Relaxed structures: In2Al3As3Sb2

One point defect at a time was put into In2Al3As3Sb2: Sb-on-Al antisite (site 3 of 3); As vacancy (site 1 of 3); Sb vacancy (next to 4 In). The perfect cell has 50 atoms. Its lattice was held, and the atoms relaxed.

In2Al3As3Sb2 (Imm2), relaxed in SOGGA11 (VASP):
{"group": "Imm2", "cell": {"a": 4.287, "b": 4.288, "c": 29.955}, "sites": [["Al", "2a", 0, 0, 0.2063], ["Al", "2a", 0, 0, 0.3969], ["Al", "2a", 0, 0, 0.7926], ["As", "2b", 0, 0.5, 0.1645], ["As", "2b", 0, 0.5, 0.7491], ["As", "2b", 0, 0.5, 0.9395], ["In", "2a", 0, 0, 0.612], ["In", "2a", 0, 0, 0.9922], ["Sb", "2b", 0, 0.5, 0.3448], ["Sb", "2b", 0, 0.5, 0.5521]]}

A neutral Sb-on-Al antisite (site 3 of 3) in In2Al3As3Sb2 (Imm2), 50-atom cell, relaxed in r2SCAN (our DFT code):
50
Lattice="4.2737 -8.5402 0 8.5474 4.2701 0 -2.1369 -6.4052 15.0646" pbc="T T T"
Sb 8.585 -6.421 1.519
Sb 8.547 -2.135 1.473
Sb 8.51 2.151 1.519
Sb 4.281 -6.378 1.607
Sb 4.267 -2.162 1.607
In 2.076 -6.427 3.287
In 6.481 -6.422 3.292
In 10.684 -6.405 3.328
In 2.066 -2.118 3.292
In 6.472 -2.113 3.287
As 1.744 -4.275 4.75
As 6.804 -4.265 4.75
As 6.411 -8.54 4.878
As 10.8 -4.263 4.875
As 6.295 -0.007 4.875
Sb 4.274 -4.27 5.99
Al 4.323 -8.571 6.197
Al 8.498 -8.51 6.197
Al 8.726 -4.262 6.2
Al 8.369 -0.008 6.2
As 4.251 -10.692 7.53
As 8.57 -6.388 7.53
As 8.547 -2.135 7.525
As 4.286 -6.501 7.622
As 4.262 -2.039 7.622
Al 2.109 -6.39 8.882
Al 6.455 -6.392 8.881
Al 10.684 -6.405 8.88
Al 6.438 -2.15 8.882
Al 2.093 -2.148 8.881
Sb 2.128 -8.532 10.429
Sb 6.411 -8.54 10.423
Sb 10.694 -8.548 10.429
Sb 2.137 -4.268 10.448
Sb 6.41 -4.272 10.448
Al 4.271 -8.536 11.978
Al 8.55 -8.545 11.978
Al -0.004 -4.282 12.002
Al 4.274 -4.27 12.003
Al 8.552 -4.258 12.002
As 4.252 -10.677 13.286
As 8.547 -10.666 13.296
As 0 -6.405 13.332
As 4.274 -6.414 13.296
As 8.569 -6.403 13.286
In 6.391 -10.693 14.825
In 6.431 -6.387 14.825
In 2.137 -10.675 14.876
In 2.154 -6.448 14.878
In 6.393 -2.093 14.878

A neutral Sb-on-Al antisite (site 3 of 3) in In2Al3As3Sb2 (Imm2), 50-atom cell, relaxed in PBEsol (our DFT code):
50
Lattice="4.2667 -8.533 0 8.5334 4.2665 0 -2.1333 -6.3998 14.9675" pbc="T T T"
Sb 8.568 -6.411 1.513
Sb 8.533 -2.133 1.47
Sb 8.499 2.144 1.513
Sb 4.272 -6.377 1.586
Sb 4.262 -2.157 1.586
In 2.081 -6.429 3.26
In 6.46 -6.424 3.264
In 10.667 -6.4 3.304
In 2.074 -2.109 3.264
In 6.453 -2.104 3.26
As 1.785 -4.271 4.713
As 6.749 -4.262 4.713
As 6.4 -8.533 4.84
As 10.769 -4.262 4.838
As 6.298 -0.004 4.838
Sb 4.267 -4.267 5.985
Al 4.312 -8.569 6.155
Al 8.488 -8.497 6.155
Al 8.693 -4.258 6.157
Al 8.374 -0.009 6.157
As 4.247 -10.687 7.476
As 8.553 -6.379 7.476
As 8.533 -2.133 7.47
As 4.278 -6.513 7.578
As 4.256 -2.02 7.578
Al 2.104 -6.389 8.824
Al 6.444 -6.39 8.825
Al 10.667 -6.4 8.817
Al 2.089 -2.143 8.825
Al 6.429 -2.144 8.824
Sb 2.124 -8.527 10.362
Sb 6.4 -8.533 10.361
Sb 10.676 -8.539 10.362
Sb 2.135 -4.265 10.38
Sb 6.399 -4.268 10.38
Al 4.264 -8.526 11.906
Al 8.536 -8.54 11.906
Al -0.004 -4.279 11.927
Al 4.267 -4.267 11.93
Al 8.537 -4.255 11.927
As 4.246 -10.667 13.204
As 8.533 -10.659 13.218
As 4.267 -6.407 13.218
As 8.554 -6.399 13.204
As 0 -6.4 13.25
In 6.379 -10.682 14.732
In 6.421 -6.384 14.732
In 2.133 -10.666 14.777
In 2.15 -6.434 14.782
In 6.384 -2.099 14.782

A neutral Sb-on-Al antisite (site 3 of 3) in In2Al3As3Sb2 (Imm2), 50-atom cell, relaxed in SOGGA11 (VASP):
50
Lattice="4.2882 -8.5746 0 8.5763 4.2873 0 -2.1441 -6.4309 14.9777" pbc="T T T"
Sb 8.576 -2.144 1.418
Sb 8.626 -6.413 1.514
Sb 8.527 2.126 1.514
Sb 4.306 -6.342 1.693
Sb 4.271 -2.232 1.693
In 2.029 -6.377 3.332
In 6.547 -2.197 3.332
In 6.55 -6.406 3.374
In 10.72 -6.431 3.376
In 2.026 -2.169 3.374
As 6.432 -8.575 4.916
As 1.643 -4.289 4.916
As 6.933 -4.286 4.916
As 10.926 -4.244 4.868
As 6.226 -0.043 4.868
Sb 4.288 -4.287 5.712
Al 8.496 -8.6 6.223
Al 4.369 -8.549 6.223
Al 8.92 -4.29 6.249
Al 8.232 0.003 6.249
As 4.219 -10.705 7.495
As 4.314 -6.374 7.49
As 8.645 -6.444 7.495
As 4.263 -2.2 7.49
As 8.576 -2.144 7.493
Al 6.493 -6.359 8.746
Al 2.083 -2.216 8.746
Al 2.138 -6.323 8.761
Al 6.438 -2.252 8.761
Al 10.72 -6.431 8.872
Sb 6.432 -8.575 10.229
Sb 10.731 -8.657 10.31
Sb 2.133 -8.493 10.31
Sb 2.137 -4.264 10.414
Sb 6.439 -4.31 10.414
Al 4.301 -8.567 11.829
Al 8.564 -8.582 11.829
Al 0.031 -8.504 11.935
Al -0.031 -4.358 11.935
Al 4.288 -4.287 11.955
As 4.227 -10.723 13.099
As 8.637 -6.427 13.099
As 8.591 -10.683 13.173
As 4.273 -6.466 13.173
As 0 -6.431 13.315
In 6.379 -10.748 14.646
In 6.485 -6.402 14.646
In 2.144 -10.718 14.761
In 10.669 -10.627 14.851
In 2.196 -6.522 14.851

A neutral As vacancy (site 1 of 3) in In2Al3As3Sb2 (Imm2), 50-atom cell, relaxed in r2SCAN (our DFT code):
49
Lattice="4.2737 -8.5402 0 8.5474 4.2701 0 -2.1369 -6.4052 15.0646" pbc="T T T"
Sb 4.218 -6.8 1.317
Sb 8.603 -6.01 1.317
Sb 8.575 -2.276 1.591
Sb 4.274 -2.135 1.576
Sb 8.52 2.276 1.591
In 6.411 -6.405 3.101
In 2.236 -6.426 3.279
In 10.585 -6.384 3.279
In 2.142 -2.129 3.351
In 6.405 -2.141 3.351
As 6.419 -8.486 4.84
As 6.402 -4.324 4.84
As 2.142 -4.293 4.872
As 10.684 -4.27 4.902
As 6.405 0.023 4.872
Al 4.277 -8.552 6.197
Al 8.539 -8.537 6.177
Al 0 -4.27 6.195
Al 4.282 -4.273 6.177
Al 8.545 -4.258 6.197
As 4.267 -6.402 7.522
As 8.554 -6.409 7.522
As 4.274 -2.135 7.524
As 4.288 -10.704 7.574
As 8.533 -2.106 7.574
Al 6.411 -6.405 8.841
Al 10.656 -6.45 8.915
Al 2.165 -6.36 8.915
Al 2.17 -2.161 8.918
Al 6.378 -2.109 8.918
Sb 2.137 -8.54 10.418
Sb 6.381 -8.521 10.434
Sb 6.441 -4.289 10.434
Sb 10.572 -8.568 10.593
Sb 2.249 -4.242 10.593
Al 4.239 -8.601 12.001
Al 0.035 -8.479 12.001
Al 0 -4.27 12.03
Al 8.359 -8.394 12.193
Al 4.462 -4.416 12.193
As 4.37 -10.683 13.343
As -0.097 -6.397 13.343
As 4.269 -6.541 13.426
As 8.552 -6.269 13.426
In 6.939 -10.163 14.191
In 5.883 -2.647 14.191
In 2.217 -10.779 14.943
In 2.057 -6.301 14.943
In 6.411 -6.405 15.029

A neutral As vacancy (site 1 of 3) in In2Al3As3Sb2 (Imm2), 50-atom cell, relaxed in PBEsol (our DFT code):
49
Lattice="4.2667 -8.533 0 8.5334 4.2665 0 -2.1333 -6.3998 14.9675" pbc="T T T"
Sb 4.215 -6.847 1.292
Sb 8.585 -5.953 1.292
Sb 8.563 -2.317 1.568
Sb 4.267 -2.133 1.558
Sb 8.504 2.317 1.568
In 6.4 -6.4 3.07
In 2.239 -6.431 3.246
In 10.561 -6.369 3.246
In 2.138 -2.126 3.324
In 6.395 -2.14 3.324
As 6.41 -8.476 4.799
As 2.137 -4.295 4.823
As 6.39 -4.324 4.799
As 6.396 0.029 4.823
As 10.667 -4.267 4.867
Al 8.528 -8.53 6.131
Al 0 -4.267 6.147
Al 4.272 -4.27 6.131
Al 4.272 -8.547 6.156
Al 8.528 -4.253 6.156
As 4.283 -10.696 7.525
As 4.258 -6.397 7.471
As 8.542 -6.402 7.471
As 4.267 -2.133 7.473
As 8.517 -2.104 7.525
Al 6.4 -6.4 8.785
Al 2.16 -6.354 8.859
Al 10.64 -6.446 8.859
Al 2.166 -2.158 8.864
Al 6.367 -2.108 8.864
Sb 2.133 -8.533 10.359
Sb 6.374 -8.513 10.377
Sb 6.426 -4.287 10.377
Sb 10.554 -8.561 10.531
Sb 2.246 -4.239 10.531
Al 4.234 -8.595 11.941
Al 0.032 -8.471 11.941
Al 0 -4.267 11.96
Al 8.359 -8.395 12.129
Al 4.441 -4.405 12.129
As 4.373 -10.68 13.281
As -0.106 -6.386 13.281
As 4.262 -6.532 13.362
As 8.538 -6.267 13.362
In 6.955 -10.161 14.056
In 5.845 -2.639 14.056
In 2.213 -10.792 14.868
In 2.053 -6.274 14.868
In 6.4 -6.4 14.964

A neutral As vacancy (site 1 of 3) in In2Al3As3Sb2 (Imm2), 50-atom cell, relaxed in SOGGA11 (VASP):
49
Lattice="4.2882 -8.5746 0 8.5763 4.2873 0 -2.1441 -6.4309 14.9777" pbc="T T T"
In 8.576 0 0.125
Sb 4.285 -7.055 1.244
Sb 8.58 -5.807 1.244
Sb 8.612 -2.489 1.557
Sb 4.288 -2.144 1.588
Sb 8.54 2.489 1.557
In 6.432 -6.431 3.101
In 2.301 -6.492 3.247
In 10.563 -6.37 3.247
In 2.121 -2.152 3.388
In 6.455 -2.135 3.388
As 6.439 -8.506 4.864
As 2.135 -4.355 4.874
As 6.426 -4.356 4.864
As 10.72 -4.287 4.943
As 6.441 0.068 4.874
Al 8.579 -8.569 6.149
Al 4.285 -4.293 6.149
Al 4.294 -8.601 6.191
Al 0 -4.287 6.184
Al 8.57 -4.261 6.191
As 4.329 -10.75 7.544
As 4.268 -6.427 7.46
As 8.596 -6.434 7.46
As 4.288 -2.144 7.463
As 8.535 -2.111 7.544
Al 6.432 -6.431 8.732
Al 10.705 -6.482 8.827
Al 2.16 -6.38 8.827
Al 2.199 -2.157 8.862
Al 6.377 -2.131 8.862
Sb 2.144 -8.575 10.335
Sb 6.395 -8.526 10.37
Sb 6.47 -4.336 10.37
Sb 10.614 -8.591 10.518
Sb 2.25 -4.271 10.518
Al 4.236 -8.667 11.952
Al 0.053 -8.482 11.952
Al 0 -4.287 11.965
Al 8.426 -8.287 12.092
Al 4.438 -4.574 12.092
As 4.44 -10.753 13.287
As -0.152 -6.396 13.287
As 4.288 -6.642 13.415
As 8.577 -6.22 13.415
In 7.075 -10.178 13.876
In 5.79 -2.684 13.876
In 2.254 -10.897 14.904
In 2.034 -6.252 14.904

A neutral Sb vacancy (next to 4 In) in In2Al3As3Sb2 (Imm2), 50-atom cell, relaxed in r2SCAN (our DFT code):
49
Lattice="4.2737 -8.5402 0 8.5474 4.2701 0 -2.1369 -6.4052 15.0646" pbc="T T T"
Sb 8.617 -6.762 1.489
Sb 4.205 -6.048 1.489
Sb 8.19 -2.203 1.633
Sb 8.905 2.203 1.633
In 6.411 -6.405 3.242
In 10.542 -2.096 3.243
In 6.552 2.096 3.243
In 2.745 -2.13 3.295
In 5.803 -2.14 3.295
As 6.43 -8.531 4.833
As 2.152 -4.266 4.849
As 6.391 -4.279 4.833
As 10.684 -4.27 4.778
As 6.395 -0.004 4.849
Al 4.265 -8.565 6.12
Al 0 -4.27 6.142
Al 8.556 -4.245 6.12
Al 8.545 -8.474 6.169
Al 4.276 -4.336 6.169
As 4.262 -10.677 7.494
As 4.27 -6.454 7.514
As 8.551 -6.356 7.514
As 4.274 -2.135 7.452
As 8.559 -2.133 7.494
Al 6.411 -6.405 8.847
Al 2.155 -2.137 8.823
Al 6.393 -2.133 8.823
Al 2.133 -6.421 8.872
Al 10.688 -6.389 8.872
Sb 10.685 -8.555 10.433
Sb 6.465 -8.544 10.412
Sb 2.136 -4.256 10.433
Sb 6.356 -4.266 10.412
Sb 2.137 -8.54 10.472
Al 8.571 -8.551 12.048
Al 4.339 -8.535 11.985
Al 0 -4.27 12.023
Al 4.25 -4.26 12.048
Al 8.482 -4.275 11.985
As 4.277 -10.656 13.325
As -0.003 -6.425 13.325
As 4.285 -6.428 13.343
As 8.536 -6.383 13.343
As 8.547 -10.675 13.404
In 2.176 -14.805 14.945
In 6.371 -10.816 14.945
In 2.132 -10.076 14.882
In 2.141 -7.004 14.882
In 6.411 -6.405 14.942

A neutral Sb vacancy (next to 4 In) in In2Al3As3Sb2 (Imm2), 50-atom cell, relaxed in PBEsol (our DFT code):
49
Lattice="4.2667 -8.533 0 8.5334 4.2665 0 -2.1333 -6.3998 14.9675" pbc="T T T"
Sb 8.603 -6.761 1.478
Sb 4.198 -6.038 1.478
Sb 8.173 -2.201 1.624
Sb 8.894 2.201 1.624
In 6.4 -6.4 3.217
In 2.756 -2.13 3.244
In 5.777 -2.137 3.244
In 10.524 -2.091 3.216
In 6.543 2.091 3.216
As 10.667 -4.267 4.732
As 6.418 -8.533 4.781
As 2.15 -4.253 4.801
As 6.382 -4.267 4.781
As 6.383 -0.014 4.801
Al 4.258 -8.561 6.071
Al 8.528 -8.466 6.117
Al 0 -4.267 6.093
Al 4.272 -4.333 6.117
Al 8.542 -4.238 6.071
As 4.253 -10.67 7.441
As 4.267 -2.133 7.389
As 8.547 -2.13 7.441
As 4.263 -6.452 7.459
As 8.537 -6.348 7.459
Al 2.131 -6.417 8.816
Al 6.4 -6.4 8.788
Al 10.669 -6.382 8.816
Al 2.153 -2.135 8.76
Al 6.38 -2.132 8.76
Sb 6.459 -8.538 10.349
Sb 6.341 -4.262 10.349
Sb 10.669 -8.55 10.369
Sb 2.133 -8.533 10.416
Sb 2.132 -4.249 10.369
Al 4.334 -8.527 11.921
Al 8.466 -4.273 11.921
Al 8.561 -8.544 11.983
Al 0 -4.267 11.958
Al 4.24 -4.256 11.983
As 8.533 -10.666 13.333
As 4.261 -10.646 13.258
As 0.006 -6.42 13.258
As 4.267 -6.422 13.278
As 8.533 -6.378 13.278
In 2.131 -10.049 14.818
In 2.136 -7.017 14.818
In 6.4 -6.4 14.849
In 2.175 -14.79 14.856
In 6.358 -10.809 14.856

A neutral Sb vacancy (next to 4 In) in In2Al3As3Sb2 (Imm2), 50-atom cell, relaxed in SOGGA11 (VASP):
49
Lattice="4.2882 -8.5746 0 8.5763 4.2873 0 -2.1441 -6.4309 14.9777" pbc="T T T"
Sb 8.659 -6.834 1.514
Sb 4.205 -6.027 1.514
Sb 8.177 -2.223 1.611
Sb 8.975 2.223 1.611
In 2.788 -2.139 3.249
In 5.788 -2.148 3.249
In 6.432 -6.431 3.293
In 10.533 -2.086 3.269
In 6.62 2.086 3.269
As 6.434 -8.602 4.846
As 6.43 -4.26 4.846
As 10.72 -4.287 4.785
As 2.149 -4.243 4.862
As 6.428 -0.044 4.862
Al 4.268 -8.604 6.105
Al 8.572 -8.497 6.138
Al 4.293 -4.365 6.138
Al 0 -4.287 6.139
Al 8.596 -4.258 6.105
As 4.288 -2.144 7.364
As 4.261 -10.719 7.454
As 4.28 -6.487 7.466
As 8.584 -6.374 7.466
As 8.603 -2.142 7.454
Al 2.167 -2.139 8.718
Al 6.409 -2.148 8.718
Al 2.145 -6.451 8.815
Al 6.432 -6.431 8.761
Al 10.719 -6.411 8.815
Sb 6.499 -8.581 10.327
Sb 10.72 -8.609 10.348
Sb 2.145 -4.253 10.348
Sb 6.365 -4.281 10.327
Sb 2.144 -8.575 10.427
Al 4.372 -8.566 11.92
Al 0 -4.287 11.942
Al 8.492 -4.296 11.92
Al 8.604 -8.595 11.974
Al 4.261 -4.267 11.974
As 4.26 -10.706 13.225
As 0.028 -6.443 13.225
As 4.26 -6.439 13.242
As 8.605 -6.423 13.242
As 8.576 -10.718 13.309
In 2.198 -14.818 14.839
In 6.378 -10.906 14.839
In 2.144 -10.08 14.838
In 2.144 -7.069 14.838
In 6.432 -6.431 14.801
